Relaxed structures: Hf3AlN

In Hf3AlN, a fraction x of the N atoms was replaced by C. Every composition used one cell of 10 atoms with 2 of these sites, and the atoms and the lattice relaxed.

Hf6Al2CN (C2/m), relaxed in r2SCAN (VASP):
{"group": "C2/m", "cell": {"a": 11.383, "b": 3.324, "c": 8.915, "beta": 90.17}, "sites": [["Al", "4i", 0.2485, 0.5, 0.752], ["C", "2c", 0, 0, 0.5], ["Hf", "4i", 0.0426, 0, 0.7505], ["Hf", "4i", 0.1278, 0.5, 0.0397], ["Hf", "4i", 0.1292, 0.5, 0.4574], ["N", "2a", 0, 0, 0]]}
